Relaxed structures: MgSc3Ru2

The amount of Ag in MgSc3Ru2 was varied, by putting it in place of one Mg atom in cells of 54 and 24 atoms. In each cell the atoms and the lattice relaxed.

MgSc3Ru2 (P4/mmm), relaxed in r2SCAN+SOC:
{"group": "P4/mmm", "cell": {"a": 3.236, "c": 10.832}, "sites": [["Mg", "1d", 0.5, 0.5, 0.5], ["Ru", "2h", 0.5, 0.5, 0.152], ["Sc", "1a", 0, 0, 0], ["Sc", "2g", 0, 0, 0.2848]]}

MgSc3Ru2 (P4/mmm), relaxed in HSE06:
{"group": "P4/mmm", "cell": {"a": 3.231, "c": 10.856}, "sites": [["Mg", "1d", 0.5, 0.5, 0.5], ["Ru", "2h", 0.5, 0.5, 0.1514], ["Sc", "1a", 0, 0, 0], ["Sc", "2g", 0, 0, 0.2832]]}

MgSc3Ru2 (P4/mmm), relaxed in HISS:
{"group": "P4/mmm", "cell": {"a": 3.235, "c": 10.829}, "sites": [["Mg", "1d", 0.5, 0.5, 0.5], ["Ru", "2h", 0.5, 0.5, 0.1514], ["Sc", "1a", 0, 0, 0], ["Sc", "2g", 0, 0, 0.2828]]}

Ag substituting for Mg in MgSc3Ru2 (P4/mmm), 11.1% Ag, relaxed in r2SCAN:
{"group": "P4/mmm", "cell": {"a": 9.701, "c": 10.744}, "sites": [["Ag", "1b", 0, 0, 0.5], ["Mg", "4k", 0.3338, 0.3338, 0.5], ["Mg", "4m", 0, 0.3289, 0.5], ["Ru", "2g", 0, 0, 0.1513], ["Ru", "8r", 0.3329, 0.3329, 0.1536], ["Ru", "8s", 0, 0.3328, 0.1538], ["Sc", "1c", 0.5, 0.5, 0], ["Sc", "2h", 0.5, 0.5, 0.2856], ["Sc", "4j", 0.1673, 0.1673, 0], ["Sc", "4n", 0.1669, 0.5, 0], ["Sc", "8r", 0.1647, 0.1647, 0.2884], ["Sc", "8t", 0.1665, 0.5, 0.2868]]}

Ag substituting for Mg in MgSc3Ru2 (P4/mmm), 11.1% Ag, relaxed in PBEsol:
{"group": "P4/mmm", "cell": {"a": 9.605, "c": 10.673}, "sites": [["Ag", "1b", 0, 0, 0.5], ["Mg", "4k", 0.3338, 0.3338, 0.5], ["Mg", "4m", 0, 0.3279, 0.5], ["Ru", "2g", 0, 0, 0.151], ["Ru", "8r", 0.3329, 0.3329, 0.1534], ["Ru", "8s", 0, 0.3328, 0.1536], ["Sc", "1c", 0.5, 0.5, 0], ["Sc", "2h", 0.5, 0.5, 0.2859], ["Sc", "4j", 0.1673, 0.1673, 0], ["Sc", "4n", 0.1669, 0.5, 0], ["Sc", "8r", 0.1646, 0.1646, 0.2887], ["Sc", "8t", 0.1664, 0.5, 0.2872]]}

Ag substituting for Mg in MgSc3Ru2 (P4/mmm), 11.1% Ag, relaxed in r2SCAN+SOC:
{"group": "P4/mmm", "cell": {"a": 9.702, "c": 10.74}, "sites": [["Ag", "1b", 0, 0, 0.5], ["Mg", "4k", 0.3338, 0.3338, 0.5], ["Mg", "4m", 0, 0.3289, 0.5], ["Ru", "2g", 0, 0, 0.1514], ["Ru", "8r", 0.3329, 0.3329, 0.1537], ["Ru", "8s", 0, 0.3327, 0.1539], ["Sc", "1c", 0.5, 0.5, 0], ["Sc", "2h", 0.5, 0.5, 0.2857], ["Sc", "4j", 0.1673, 0.1673, 0], ["Sc", "4n", 0.1669, 0.5, 0], ["Sc", "8r", 0.1647, 0.1647, 0.2886], ["Sc", "8t", 0.1665, 0.5, 0.287]]}

Ag substituting for Mg in MgSc3Ru2 (P4/mmm), 11.1% Ag, relaxed in HSE06:
{"group": "P4/mmm", "cell": {"a": 9.701, "c": 10.763}, "sites": [["Ag", "1b", 0, 0, 0.5], ["Mg", "4k", 0.3339, 0.3339, 0.5], ["Mg", "4m", 0, 0.3283, 0.5], ["Ru", "2g", 0, 0, 0.1511], ["Ru", "8r", 0.333, 0.333, 0.1528], ["Ru", "8s", 0, 0.3329, 0.153], ["Sc", "1c", 0.5, 0.5, 0], ["Sc", "2h", 0.5, 0.5, 0.2837], ["Sc", "4j", 0.1674, 0.1674, 0], ["Sc", "4n", 0.1669, 0.5, 0], ["Sc", "8r", 0.1653, 0.1653, 0.2858], ["Sc", "8t", 0.1665, 0.5, 0.2848]]}

Ag substituting for Mg in MgSc3Ru2 (P4/mmm), 11.1% Ag, relaxed in HISS:
{"group": "P4/mmm", "cell": {"a": 9.713, "c": 10.737}, "sites": [["Ag", "1b", 0, 0, 0.5], ["Mg", "4k", 0.334, 0.334, 0.5], ["Mg", "4m", 0, 0.3284, 0.5], ["Ru", "2g", 0, 0, 0.151], ["Ru", "8r", 0.333, 0.333, 0.1524], ["Ru", "8s", 0, 0.3329, 0.1527], ["Sc", "1c", 0.5, 0.5, 0], ["Sc", "2h", 0.5, 0.5, 0.283], ["Sc", "4j", 0.1674, 0.1674, 0], ["Sc", "4n", 0.1669, 0.5, 0], ["Sc", "8r", 0.1655, 0.1655, 0.285], ["Sc", "8t", 0.1666, 0.5, 0.284]]}

Ag substituting for Mg in MgSc3Ru2 (P4/mmm), 25% Ag, relaxed in r2SCAN:
{"group": "I4/mmm", "cell": {"a": 6.472, "c": 21.168}, "sites": [["Ag", "2b", 0, 0, 0.5], ["Mg", "2a", 0, 0, 0], ["Mg", "4c", 0, 0.5, 0], ["Ru", "4e", 0, 0, 0.1718], ["Ru", "4e", 0, 0, 0.3265], ["Ru", "8g", 0, 0.5, 0.1721], ["Sc", "8f", 0.25, 0.25, 0.25], ["Sc", "16m", 0.248, 0.248, 0.3957]]}

Ag substituting for Mg in MgSc3Ru2 (P4/mmm), 25% Ag, relaxed in PBEsol:
{"group": "I4/mmm", "cell": {"a": 6.406, "c": 21.036}, "sites": [["Ag", "2b", 0, 0, 0.5], ["Mg", "2a", 0, 0, 0], ["Mg", "4c", 0, 0.5, 0], ["Ru", "4e", 0, 0, 0.1719], ["Ru", "4e", 0, 0, 0.3264], ["Ru", "8g", 0, 0.5, 0.1722], ["Sc", "8f", 0.25, 0.25, 0.25], ["Sc", "16m", 0.2479, 0.2479, 0.3959]]}

Ag substituting for Mg in MgSc3Ru2 (P4/mmm), 25% Ag, relaxed in r2SCAN+SOC:
{"group": "I4/mmm", "cell": {"a": 6.473, "c": 21.161}, "sites": [["Ag", "2b", 0, 0, 0.5], ["Mg", "2a", 0, 0, 0], ["Mg", "4c", 0, 0.5, 0], ["Ru", "4e", 0, 0, 0.1717], ["Ru", "4e", 0, 0, 0.3265], ["Ru", "8g", 0, 0.5, 0.1721], ["Sc", "8f", 0.25, 0.25, 0.25], ["Sc", "16m", 0.248, 0.248, 0.3958]]}

Ag substituting for Mg in MgSc3Ru2 (P4/mmm), 25% Ag, relaxed in HSE06:
{"group": "I4/mmm", "cell": {"a": 6.466, "c": 21.28}, "sites": [["Ag", "2b", 0, 0, 0.5], ["Mg", "2a", 0, 0, 0], ["Mg", "4c", 0, 0.5, 0], ["Ru", "4e", 0, 0, 0.1727], ["Ru", "4e", 0, 0, 0.3263], ["Ru", "8g", 0, 0.5, 0.1727], ["Sc", "8f", 0.25, 0.25, 0.25], ["Sc", "16m", 0.2488, 0.2488, 0.3942]]}

Ag substituting for Mg in MgSc3Ru2 (P4/mmm), 25% Ag, relaxed in HISS:
{"group": "I4/mmm", "cell": {"a": 6.473, "c": 21.238}, "sites": [["Ag", "2b", 0, 0, 0.5], ["Mg", "2a", 0, 0, 0], ["Mg", "4c", 0, 0.5, 0], ["Ru", "4e", 0, 0, 0.1729], ["Ru", "4e", 0, 0, 0.3264], ["Ru", "8g", 0, 0.5, 0.1729], ["Sc", "8f", 0.25, 0.25, 0.25], ["Sc", "16m", 0.249, 0.249, 0.3939]]}
